BaTiAsPS8 (P3)

This crystal was derived from BaTiP2S8 (P-3) by replacing 50% of the P by As in an ordered pattern.

HSE06: hybrid DFT (our DFT code), gave the structure
r2SCAN: meta-GGA DFT (our DFT code), relaxed for itself
PET-OMAD-S+D3(BJ): machine-learned potential, relaxed for itself

Computing times, on virtual CPUs of a shared Intel Xeon server
Method | k-points | One run
HSE06 (our DFT code) | 5×5×3 | 3.3 min on 2 CPUs
HSE06 (VASP) | 3×3×2 | not given
r2SCAN (our DFT code) | 5×5×3 | 94 s on 1 CPU
GLLB-SC (GPAW) | 5×5×3 | not given
HISS (our DFT code) | 3×3×2 | 2.5 min on 1 CPU
PET-OMAD-S+D3(BJ) | n/a | under 1 s on 1 CPU
PBEsol+DMFT (w2dynamics) | 6×6×4 | not given
One run is the wall time to compute the 12-atom cell from scratch, at fixed geometry with those k-points, plus any analysis of its bands, orbitals and charges, which differs between methods. Semilocal runs correct the energies, forces and stresses of HSE06 (VASP) for a coarse k-mesh, and a single run's time leaves them out. DMFT's k-points and times are for primitive cells, which can have fewer atoms, and one run covers its bands and all the iterations of its loop.

The formation energy's elemental references include orthorhombic P and the S8 molecule.

The crystal is trigonal (P3). Its primitive cell in extended XYZ format, in Å:
12
Lattice="-3.0041 5.2032 0 -3.0041 -5.2032 0 0 0 8.776" pbc="T T T"
As -3.004 -1.734 2.383
P -3.004 1.734 6.415
S -3.004 -1.734 0.268
S -3.004 1.734 8.402
S -3.887 3.516 2.95
S -4.999 1.697 5.845
S -4.105 0.08 2.95
S -1.974 0.026 5.845
S -1.02 1.608 2.95
S -2.039 3.481 5.845
Ti 0 0 4.434
Ba 0 0 8.758

Ti has 6 S at 2.41 to 2.43 Å; As has 4 S at 2.11 to 2.20 Å; P has 4 S at 1.99 to 2.07 Å.

Property | Method and value
Band gap (eV) | HSE06 gives 1.48, r2SCAN gives 0.86
Formation energy (eV/atom) | HSE06 gives −0.809, r2SCAN gives −0.895, PET-OMAD-S+D3(BJ) gives −0.891
Volume per atom (Å³) | HSE06 gives 22.86, r2SCAN gives 22.77, PET-OMAD-S+D3(BJ) gives 20.16
Bulk modulus (GPa) | PET-OMAD-S+D3(BJ) gives 41
Harmonic-mean hole mass (m_e) | r2SCAN gives 1.15

In HSE06 the gap is indirect. MN12-L in the program VASP has no result, as it failed a test of convergence. Dynamical mean-field theory (PBEsol+DMFT in w2dynamics; U = 3.7 eV and J = 0.57 eV on Ti d; a static U of 2 eV on As p and 2 eV on P p and 3 eV on S p) describes the paramagnet at 600 K. Such results depend on U and J, and a gap is typically 0.6 eV off. The paramagnet is an insulator, whose states are 2% Ti d just below the gap and 70% just above. It has a gap of about 0.9 eV and no large unscreened d moment.

At 0 K, PET-OMAD-S+D3(BJ) finds no imaginary vibration in a supercell of 48 atoms.